Relaxed structures: Ta2VC3

Films of Ta2VC3 with (001) faces were cut to different thicknesses. Each has the bulk's composition, and bare surfaces. Indices refer to the conventional cell of the ordered crystal (Immm). On the cubic axes of the simpler crystal in which V and Ta aren't told apart, (001) is of the type {110}. The in-plane lattice was held at the bulk's, and all atoms relaxed.

The (001) surface of Ta2VC3 (Immm), 4.7 Å film, relaxed in PBE (Quantum ESPRESSO):
6
Lattice="4.3939 0 0 0 3.1044 0 0 0 16.071" pbc="T T F"
C 2.197 0 6.505
Ta 0 0 6.629
C 0 1.552 8.035
V 2.197 1.552 8.035
Ta 0 0 9.442
C 2.197 0 9.566

The (001) surface of Ta2VC3 (Immm), 9.3 Å film, relaxed in PBE (Quantum ESPRESSO):
12
Lattice="4.3939 0 0 0 3.1044 0 0 0 20.7253" pbc="T T F"
C 2.197 0 6.51
Ta 0 0 6.639
V 2.197 1.552 7.891
C 0 1.552 8.011
Ta 0 0 9.563
C 2.197 0 9.553
C 0 1.552 11.172
Ta 2.197 1.552 11.162
C 2.197 0 12.715
V 0 0 12.834
Ta 2.197 1.552 14.087
C 0 1.552 14.215

The (001) surface of Ta2VC3 (Immm), 14.0 Å film, relaxed in PBE (Quantum ESPRESSO):
18
Lattice="4.3939 0 0 0 3.1044 0 0 0 25.3797" pbc="T T F"
C 2.197 0 6.517
Ta 0 0 6.661
V 2.197 1.552 7.911
C 0 1.552 8.026
Ta 0 0 9.596
C 2.197 0 9.558
C 0 1.552 11.183
Ta 2.197 1.552 11.158
V 0 0 12.69
C 2.197 0 12.69
C 0 1.552 14.197
Ta 2.197 1.552 14.222
Ta 0 0 15.784
C 2.197 0 15.821
C 0 1.552 17.353
V 2.197 1.552 17.468
Ta 0 0 18.718
C 2.197 0 18.863

The (001) surface of Ta2VC3 (Immm), 18.6 Å film, relaxed in PBE (Quantum ESPRESSO):
24
Lattice="4.3939 0 0 0 3.1044 0 0 0 30.034" pbc="T T F"
C 2.197 0 6.512
Ta 0 0 6.656
V 2.197 1.552 7.92
C 0 1.552 8.023
Ta 0 0 9.589
C 2.197 0 9.559
C 0 1.552 11.18
Ta 2.197 1.552 11.163
V 0 0 12.701
C 2.197 0 12.693
C 0 1.552 14.199
Ta 2.197 1.552 14.227
Ta 0 0 15.807
C 2.197 0 15.835
C 0 1.552 17.341
V 2.197 1.552 17.333
Ta 0 0 18.871
C 2.197 0 18.854
Ta 2.197 1.552 20.445
C 0 1.552 20.475
C 2.197 0 22.011
V 0 0 22.114
Ta 2.197 1.552 23.378
C 0 1.552 23.522
